Relaxed structures: PbZr3O4F6

One point defect at a time was put into PbZr3O4F6: F vacancy; Zr vacancy; O interstitial. The perfect cell has 28 atoms. Its lattice was held, and the atoms relaxed.

PbZr3O4F6 (Fm-3m), relaxed in PBEsol (VASP):
{"group": "Fm-3m", "cell": {"a": 10.901}, "sites": [["F", "48i", 0, 0.1641, 0.3359], ["O", "32f", 0.1161, 0.1161, 0.1161], ["Pb", "8c", 0.25, 0.25, 0.25], ["Zr", "24e", 0, 0, 0.2232]]}

A neutral F vacancy in PbZr3O4F6 (Fm-3m), 28-atom cell, spin-polarized, relaxed in PBEsol (VASP):
{"group": "Imm2", "cell": {"a": 7.708, "b": 10.901, "c": 7.708}, "sites": [["F", "2b", 0, 0.5, 0.3419], ["F", "4c", 0.1671, 0, 0.5019], ["F", "8e", 0.1541, 0.3479, 0.8277], ["F", "8e", 0.1645, 0.3369, 0.1617], ["O", "4d", 0, 0.1187, 0.767], ["O", "4d", 0, 0.1227, 0.2411], ["O", "8e", 0.2359, 0.1183, 0.0013], ["Pb", "4d", 0, 0.2472, 0.5053], ["Zr", "4c", 0.2061, 0, 0.2189], ["Zr", "4c", 0.2212, 0, 0.779], ["Zr", "4d", 0, 0.2239, 0.9986]]}

A neutral Zr vacancy in PbZr3O4F6 (Fm-3m), 28-atom cell, spin-polarized, relaxed in PBEsol (VASP):
27
Lattice="0 5.4507 5.4507 5.4507 0 5.4507 5.4507 5.4507 0" pbc="T T T"
O 3.912 3.928 1.282
O 1.686 1.675 1.416
Pb 2.953 2.988 2.952
F 3.562 5.217 3.74
F 7.347 5.36 3.707
F 5.474 7.313 3.713
F 5.446 3.482 3.76
O 3.985 1.448 4.028
O 1.403 4.022 4.006
F 7.236 3.612 5.439
Zr 2.488 5.425 5.438
F 3.644 7.215 5.382
Zr 5.448 8.372 5.353
Zr 8.381 5.469 5.479
F 7.252 7.238 5.524
Zr 5.418 2.45 5.571
F 3.611 3.558 5.564
O 9.805 6.473 6.481
O 6.616 9.729 6.48
F 3.666 5.403 7.234
F 5.449 7.241 7.236
F 5.417 3.697 7.258
F 7.206 5.458 7.259
Pb 7.62 8.693 8.252
Zr 5.434 5.459 8.426
O 6.519 6.537 9.849
O 9.783 9.825 9.774

A neutral O interstitial in PbZr3O4F6 (Fm-3m), 28-atom cell, spin-polarized, relaxed in PBEsol (VASP):
{"group": "I4mm", "cell": {"a": 7.708, "c": 10.901}, "sites": [["F", "8c", 0.1628, 0.1628, 0.3354], ["F", "8c", 0.177, 0.177, 0.6703], ["F", "8d", 0, 0.3301, 0.5018], ["O", "2a", 0, 0, 0.5625], ["O", "8d", 0, 0.2312, 0.113], ["O", "8d", 0, 0.2322, 0.8804], ["Pb", "4b", 0, 0.5, 0.245], ["Zr", "2a", 0, 0, 0.2219], ["Zr", "2a", 0, 0, 0.7665], ["Zr", "8c", 0.2225, 0.2225, 0.9963]]}
